Relaxed structures: Sr6IrRh

One point defect at a time was put into Sr6IrRh: Sr vacancy (site 1 of 4); Sr vacancy (site 4 of 4); C interstitial. The perfect cell has 24 atoms. Its lattice was held, and the atoms relaxed.

Sr6IrRh (Amm2), relaxed in r2SCAN+D3(BJ):
{"group": "Amm2", "cell": {"a": 9.899, "b": 4.256, "c": 13.66}, "sites": [["Ir", "2b", 0.5, 0, 0.8253], ["Rh", "2a", 0, 0, 0.3423], ["Sr", "2a", 0, 0, 0.9973], ["Sr", "2b", 0.5, 0, 0.1716], ["Sr", "4c", 0.1805, 0, 0.7366], ["Sr", "4c", 0.3239, 0, 0.4309]]}

A neutral Sr vacancy (site 1 of 4) in Sr6IrRh (Amm2), 24-atom cell, relaxed in r2SCAN:
{"group": "Amm2", "cell": {"a": 9.994, "b": 12.801, "c": 13.92}, "sites": [["Ir", "2b", 0.5, 0, 0.1733], ["Ir", "4e", 0.5, 0.1682, 0.6687], ["Rh", "2a", 0, 0, 0.6485], ["Rh", "4d", 0, 0.177, 0.1814], ["Sr", "2b", 0.5, 0, 0.817], ["Sr", "4c", 0.1763, 0, 0.264], ["Sr", "4c", 0.324, 0, 0.5655], ["Sr", "4d", 0, 0.1711, 0.5055], ["Sr", "4e", 0.5, 0.1687, 0.3227], ["Sr", "8f", 0.1784, 0.1631, 0.7623], ["Sr", "8f", 0.3204, 0.1623, 0.0697]]}

A neutral Sr vacancy (site 1 of 4) in Sr6IrRh (Amm2), 24-atom cell, relaxed in PBEsol:
{"group": "Amm2", "cell": {"a": 9.813, "b": 12.632, "c": 13.565}, "sites": [["Ir", "2b", 0.5, 0, 0.1739], ["Ir", "4e", 0.5, 0.1682, 0.6687], ["Rh", "2a", 0, 0, 0.648], ["Rh", "4d", 0, 0.1764, 0.1795], ["Sr", "2b", 0.5, 0, 0.8198], ["Sr", "4c", 0.1779, 0, 0.2652], ["Sr", "4c", 0.3224, 0, 0.5648], ["Sr", "4d", 0, 0.1712, 0.5025], ["Sr", "4e", 0.5, 0.169, 0.3257], ["Sr", "8f", 0.1795, 0.1626, 0.7627], ["Sr", "8f", 0.3181, 0.1622, 0.0693]]}

A neutral Sr vacancy (site 1 of 4) in Sr6IrRh (Amm2), 24-atom cell, relaxed in r2SCAN+D3(BJ):
{"group": "Amm2", "cell": {"a": 9.899, "b": 12.767, "c": 13.66}, "sites": [["Ir", "2b", 0.5, 0, 0.1743], ["Ir", "4e", 0.5, 0.1681, 0.668], ["Rh", "2a", 0, 0, 0.6463], ["Rh", "4d", 0, 0.1765, 0.1825], ["Sr", "2b", 0.5, 0, 0.8194], ["Sr", "4c", 0.1774, 0, 0.2654], ["Sr", "4c", 0.3228, 0, 0.5638], ["Sr", "4d", 0, 0.172, 0.5016], ["Sr", "4e", 0.5, 0.1696, 0.3259], ["Sr", "8f", 0.179, 0.1622, 0.7631], ["Sr", "8f", 0.3187, 0.1618, 0.0689]]}

A neutral Sr vacancy (site 4 of 4) in Sr6IrRh (Amm2), 24-atom cell, relaxed in r2SCAN:
23
Lattice="0 6.4004 -6.96 0 6.4004 6.96 9.9943 0 0" pbc="T T T"
Sr 0.07 6.4 -6.934
Sr 5.066 6.4 -4.633
Sr 8.184 4.262 -3.646
Sr 8.184 8.538 -3.646
Sr 1.925 4.43 -3.399
Sr 1.925 8.371 -3.399
Ir 5.108 4.101 -2.638
Ir 5.108 8.699 -2.638
Rh 9.762 6.4 -2.357
Rh 0.073 2.157 -2.112
Rh 0.073 10.643 -2.112
Sr 6.809 2.133 -1.012
Sr 3.317 2.15 -0.951
Sr 5.997 6.4 -1.017
Sr 3.317 10.65 -0.951
Sr 6.809 10.668 -1.012
Sr 9.988 4.384 -0.107
Sr 9.988 8.417 -0.107
Sr 4.974 4.339 2.357
Sr 4.974 8.461 2.357
Sr 8.232 6.4 3.333
Sr 1.806 6.4 3.412
Ir 5.011 6.4 4.549

A neutral Sr vacancy (site 4 of 4) in Sr6IrRh (Amm2), 24-atom cell, relaxed in PBEsol:
23
Lattice="0 6.3158 -6.7827 0 6.3158 6.7827 9.8128 0 0" pbc="T T T"
Sr 0.061 6.316 -6.747
Sr 4.975 6.316 -4.536
Sr 8.028 4.185 -3.58
Sr 8.028 8.447 -3.58
Sr 1.893 4.392 -3.292
Sr 1.893 8.239 -3.292
Ir 5.012 4.048 -2.561
Ir 5.012 8.583 -2.561
Rh 9.512 6.316 -2.228
Rh 0.07 2.127 -2.073
Rh 0.07 10.504 -2.073
Sr 6.695 2.104 -0.979
Sr 6.065 6.316 -1.006
Sr 6.695 10.527 -0.979
Sr 3.236 2.107 -0.921
Sr 3.236 10.524 -0.921
Sr 9.809 4.31 -0.052
Sr 9.809 8.322 -0.052
Sr 4.865 4.278 2.248
Sr 4.865 8.354 2.248
Sr 8.055 6.316 3.232
Sr 1.777 6.316 3.298
Ir 4.918 6.316 4.421

A neutral Sr vacancy (site 4 of 4) in Sr6IrRh (Amm2), 24-atom cell, relaxed in r2SCAN+D3(BJ):
23
Lattice="0 6.3835 -6.83 0 6.3835 6.83 9.8992 0 0" pbc="T T T"
Sr 0.064 6.383 -6.768
Sr 5.026 6.383 -4.574
Sr 8.105 4.232 -3.606
Sr 8.105 8.535 -3.606
Sr 1.915 4.433 -3.33
Sr 1.915 8.334 -3.33
Ir 5.054 4.094 -2.581
Ir 5.054 8.673 -2.581
Rh 9.625 6.383 -2.3
Rh 0.073 2.149 -2.078
Rh 0.073 10.618 -2.078
Sr 6.752 2.132 -0.981
Sr 6.04 6.383 -0.997
Sr 6.752 10.635 -0.981
Sr 3.268 2.137 -0.916
Sr 3.268 10.63 -0.916
Sr 0.003 4.368 -0.063
Sr 0.003 8.399 -0.063
Sr 4.907 4.326 2.272
Sr 4.907 8.441 2.272
Sr 1.79 6.383 3.325
Sr 8.131 6.383 3.253
Ir 4.96 6.383 4.462

A neutral C interstitial in Sr6IrRh (Amm2), 24-atom cell, relaxed in r2SCAN:
{"group": "Amm2", "cell": {"a": 9.994, "b": 12.801, "c": 13.92}, "sites": [["C", "2a", 0, 0, 0.4811], ["Ir", "2b", 0.5, 0, 0.5245], ["Ir", "4e", 0.5, 0.1701, 0.0115], ["Rh", "2a", 0, 0, 0.0081], ["Rh", "4d", 0, 0.1412, 0.4895], ["Sr", "2a", 0, 0, 0.2931], ["Sr", "2b", 0.5, 0, 0.1614], ["Sr", "4c", 0.1952, 0, 0.617], ["Sr", "4c", 0.3265, 0, 0.9095], ["Sr", "4d", 0, 0.1635, 0.8426], ["Sr", "4e", 0.5, 0.1725, 0.6709], ["Sr", "8f", 0.1885, 0.1689, 0.0985], ["Sr", "8f", 0.3227, 0.159, 0.4092]]}

A neutral C interstitial in Sr6IrRh (Amm2), 24-atom cell, relaxed in PBEsol:
{"group": "Amm2", "cell": {"a": 9.813, "b": 12.632, "c": 13.565}, "sites": [["C", "2a", 0, 0, 0.4792], ["Ir", "2b", 0.5, 0, 0.5249], ["Ir", "4e", 0.5, 0.1706, 0.0114], ["Rh", "2a", 0, 0, 0.0096], ["Rh", "4d", 0, 0.1432, 0.4892], ["Sr", "2a", 0, 0, 0.2885], ["Sr", "2b", 0.5, 0, 0.1636], ["Sr", "4c", 0.1959, 0, 0.6176], ["Sr", "4c", 0.3248, 0, 0.9096], ["Sr", "4d", 0, 0.163, 0.8414], ["Sr", "4e", 0.5, 0.1722, 0.6741], ["Sr", "8f", 0.1898, 0.1701, 0.099], ["Sr", "8f", 0.3211, 0.1584, 0.4083]]}

A neutral C interstitial in Sr6IrRh (Amm2), 24-atom cell, relaxed in r2SCAN+D3(BJ):
{"group": "Amm2", "cell": {"a": 9.899, "b": 12.767, "c": 13.66}, "sites": [["C", "2a", 0, 0, 0.4795], ["Ir", "2b", 0.5, 0, 0.5257], ["Ir", "4e", 0.5, 0.1708, 0.0105], ["Rh", "2a", 0, 0, 0.0102], ["Rh", "4d", 0, 0.1417, 0.4893], ["Sr", "2a", 0, 0, 0.2885], ["Sr", "2b", 0.5, 0, 0.1628], ["Sr", "4c", 0.1957, 0, 0.6183], ["Sr", "4c", 0.3252, 0, 0.9092], ["Sr", "4d", 0, 0.1638, 0.8409], ["Sr", "4e", 0.5, 0.1727, 0.6746], ["Sr", "8f", 0.1895, 0.1702, 0.0992], ["Sr", "8f", 0.3214, 0.158, 0.4081]]}
